Relaxed structures: InAl3O6

The amount of N in InAl3O6 was varied, by putting it in place of one O atom (site 4 of 6) in cells of 30, 20 and 10 atoms. In each cell the atoms and the lattice relaxed.

InAl3O6 (Cm), relaxed in PBEsol (VASP):
{"group": "Cm", "cell": {"a": 12.243, "b": 3.047, "c": 5.826, "beta": 103.0}, "sites": [["Al", "2a", 0.0997, 0, 0.8025], ["Al", "2a", 0.1526, 0.5, 0.3086], ["Al", "2a", 0.4147, 0.5, 0.2085], ["In", "2a", 0.3463, 0, 0.6788], ["O", "2a", 0.0234, 0.5, 0.7564], ["O", "2a", 0.1528, 0, 0.1126], ["O", "2a", 0.1638, 0, 0.5504], ["O", "2a", 0.3198, 0.5, 0.4039], ["O", "2a", 0.3343, 0.5, 0.9186], ["O", "2a", 0.4927, 0, 0.2597]]}

N substituting for O (site 4 of 6) in InAl3O6 (Cm), 5.56% N, spin-polarized, relaxed in PBEsol (VASP):
30
Lattice="-5.8539 0.0073 3.0447 4.4662 5.9832 1.5218 -1.387 5.9905 -4.5663" pbc="T T T"
O -2.934 6.078 -3.04
In 0.042 7.838 -3.017
O -1.611 4.17 -1.51
Al 0.057 4.8 -1.52
Al -2.863 7.014 -1.516
O -1.422 8.005 -1.515
O -4.266 8.147 -1.506
N 1.618 8.192 -1.528
Al 1.712 10.158 -1.521
Al -1.455 1.017 -0.001
O 0.027 1.959 0.005
O -2.852 2.158 -0.007
Al -2.777 4.16 -0.002
O -5.763 5.718 0.002
O 0.098 5.708 0
O -2.92 6.062 -0.008
O 2.938 6.063 0.003
In 0.07 7.833 -0.029
O 0.306 10.028 0.04
O -3.012 10.176 -0.013
Al -1.342 10.789 0.001
In -4.389 1.838 1.524
O -4.158 4.022 1.522
O 1.683 4.038 1.483
O -1.634 4.162 1.523
Al 0.033 4.796 1.519
Al -2.814 6.992 1.516
O -1.325 7.925 1.51
Al -2.786 4.164 3.045
O 0.116 5.702 3.043

N substituting for O (site 4 of 6) in InAl3O6 (Cm), 8.33% N, spin-polarized, relaxed in PBEsol (VASP):
20
Lattice="-0.0011 0.0012 -6.0862 1.3968 -6.0037 1.523 -5.8663 0.0139 -3.0442" pbc="T T T"
O -4.406 -4.067 -7.607
O -4.39 -0.272 -7.608
In -3.015 -4.146 -6.061
O -2.783 -1.947 -6.121
Al -4.428 -1.184 -6.086
Al -0.037 -5.006 -4.562
O -4.495 -3.975 -4.565
N -1.456 -3.793 -4.563
Al -1.375 -1.825 -4.561
O -4.365 -0.276 -4.566
In -3.017 -4.149 -3.068
O -0.138 -5.931 -3.029
O -2.786 -1.949 -3.01
O -0.233 -1.823 -3.028
Al -4.432 -1.181 -3.044
Al -0.079 -4.971 -1.522
O -1.482 -3.835 -1.522
Al -1.407 -1.824 -1.524
O -0.14 -5.921 -0.012
O -0.24 -1.809 -0.014

N substituting for O (site 4 of 6) in InAl3O6 (Cm), 16.7% N, relaxed in PBEsol (VASP):
10
Lattice="0 0 3.0155 -5.8231 0.0305 0 1.4038 -6.1646 -1.5077" pbc="T T T"
O -0.115 -6.123 0
In -2.956 -4.231 0
O -2.784 -1.976 0
O -0.228 -1.855 0
Al -4.392 -1.156 0
Al -0.043 -5.175 1.508
O -4.4 -4.162 1.508
N -1.42 -3.892 1.508
Al -1.402 -1.867 1.508
O -4.357 -0.233 1.508
